Crystal record: HfZrSiN4 (I212121)

This crystal was modelled from SnGeSiN4 (I212121; itself made from Si3N4 by substitution) by replacing Sn by Hf, then replacing Ge by Zr.

PBEsol: plane-wave DFT (GPAW), gave the structure
PBEsol0: hybrid DFT (VASP), at the PBEsol geometry
MACE-MPA-0: machine-learned potential, relaxed for itself

Computing times, on virtual CPUs of a shared server
Method | k-points | One run
PBEsol (GPAW) | 6×6×6 | 4.7 min on 8 CPUs
r2SCAN+rVV10 (VASP) | 6×6×6 | not given
PBEsol0 (VASP) | 3×3×3 | not given
MACE-MPA-0 | n/a | under 1 s on 1 CPU
One run is the wall time to compute the 14-atom cell from scratch, at fixed geometry with those k-points, plus any analysis of its bands, orbitals and charges, which differs between methods.

The cell's proportions changed by 27% as it relaxed. The PBEsol0 k-mesh misses a band edge, which was reached by a step of 0.10 eV along the PBEsol bands.

Band gap (eV): PBEsol gives 1.34, PBEsol0 gives 3.18
Formation energy (eV/atom): PBEsol gives −1.430, MACE-MPA-0 gives −1.353
Volume per atom (Å³): PBEsol gives 12.31, MACE-MPA-0 gives 12.65
Bulk modulus (GPa): MACE-MPA-0 gives 154

In PBEsol the gap is indirect; the valence edge is mainly N p; the conduction edge is mainly Zr d and Hf d.

At 0 K, MACE-MPA-0 finds no imaginary vibration at the zone centre.

The crystal is orthorhombic (I212121). Its primitive cell in POSCAR format:
HfZrSiN4
1.0
-3.2972 3.6243 -3.6043
3.2972 3.6243 3.6043
3.2972 -3.6243 -3.6043
N Si Zr Hf
8 2 2 2
Direct
0.0005 0.0398 0.4622
0.4231 0.9631 0.46
0.0769 0.0369 0.0399
0.997 0.5369 0.4601
0.9224 0.4602 0.9608
0.4995 0.4617 0.5392
0.503 0.4631 0.04
0.5776 0.0383 0.0378
0.75 0.3722 0.1222
0.25 0.1278 0.3778
0.296 0.546 0.25
0.204 0.954 0.75
0.7901 0.25 0.5401
0.7099 0.75 0.9599